Relaxed structures: Ta4VC5

Films of Ta4VC5 with (010) faces were cut to different thicknesses. Each has the bulk's composition, and bare surfaces. The in-plane lattice was held at the bulk's, and all atoms relaxed.

The (010) surface of Ta4VC5 (Immm), 4.4 Å film, relaxed in PBEsol (VASP):
20
Lattice="15.5044 0 0 0 3.1094 0 0 0 15.1981" pbc="T T F"
C 7.752 0 6.345
C 4.611 0 6.44
C 10.893 0 6.44
Ta 6.203 1.555 6.504
Ta 9.301 1.555 6.504
C 1.465 0 6.589
C 14.04 0 6.589
Ta 3.032 1.555 6.621
Ta 12.472 1.555 6.621
V 0 1.555 6.787
V 7.752 0 8.411
Ta 4.72 0 8.577
Ta 10.785 0 8.577
C 6.288 1.555 8.609
C 9.217 1.555 8.609
Ta 1.549 0 8.694
Ta 13.955 0 8.694
C 3.141 1.555 8.758
C 12.363 1.555 8.758
C 0 1.555 8.853

The (010) surface of Ta4VC5 (Immm), 6.6 Å film, relaxed in PBEsol (VASP):
30
Lattice="15.5044 0 0 0 3.1094 0 0 0 17.3961" pbc="T T F"
C 1.476 0 6.446
C 4.63 0 6.402
C 7.752 0 6.442
C 10.875 0 6.402
C 14.028 0 6.446
Ta 3.045 1.555 6.618
Ta 6.214 1.555 6.645
Ta 9.29 1.555 6.645
Ta 12.46 1.555 6.618
V 0 1.555 6.73
Ta 1.514 0 8.698
Ta 4.661 0 8.698
V 7.752 0 8.698
Ta 10.843 0 8.698
Ta 13.99 0 8.698
C 0 1.555 8.698
C 3.088 1.555 8.698
C 6.263 1.555 8.698
C 9.241 1.555 8.698
C 12.416 1.555 8.698
V 0 1.555 10.666
Ta 3.045 1.555 10.778
Ta 6.214 1.555 10.751
Ta 9.29 1.555 10.751
Ta 12.46 1.555 10.778
C 1.476 0 10.95
C 4.63 0 10.994
C 7.752 0 10.954
C 10.875 0 10.994
C 14.028 0 10.95

The (010) surface of Ta4VC5 (Immm), 8.8 Å film, relaxed in PBEsol (VASP):
40
Lattice="15.5044 0 0 0 3.1094 0 0 0 19.5942" pbc="T T F"
C 4.619 0 6.423
C 7.752 0 6.437
C 10.885 0 6.423
C 1.462 0 6.503
C 14.043 0 6.503
Ta 3.031 1.555 6.61
Ta 6.206 1.555 6.606
Ta 9.299 1.555 6.606
Ta 12.474 1.555 6.61
V 0 1.555 6.767
C 6.262 1.555 8.625
C 9.242 1.555 8.625
Ta 4.654 0 8.746
Ta 10.85 0 8.746
C 0 1.555 8.73
C 3.089 1.555 8.655
C 12.415 1.555 8.655
Ta 1.514 0 8.785
V 7.752 0 8.769
Ta 13.99 0 8.785
V 0 1.555 10.825
Ta 3.098 1.555 10.848
Ta 6.238 1.555 10.809
Ta 9.266 1.555 10.809
Ta 12.407 1.555 10.848
C 4.663 0 10.939
C 7.752 0 10.864
C 10.841 0 10.939
C 1.49 0 10.969
C 14.014 0 10.969
V 7.752 0 12.827
Ta 1.547 0 12.988
Ta 4.721 0 12.984
Ta 10.783 0 12.984
Ta 13.958 0 12.988
C 6.291 1.555 13.091
C 9.214 1.555 13.091
C 0 1.555 13.157
C 3.133 1.555 13.171
C 12.371 1.555 13.171
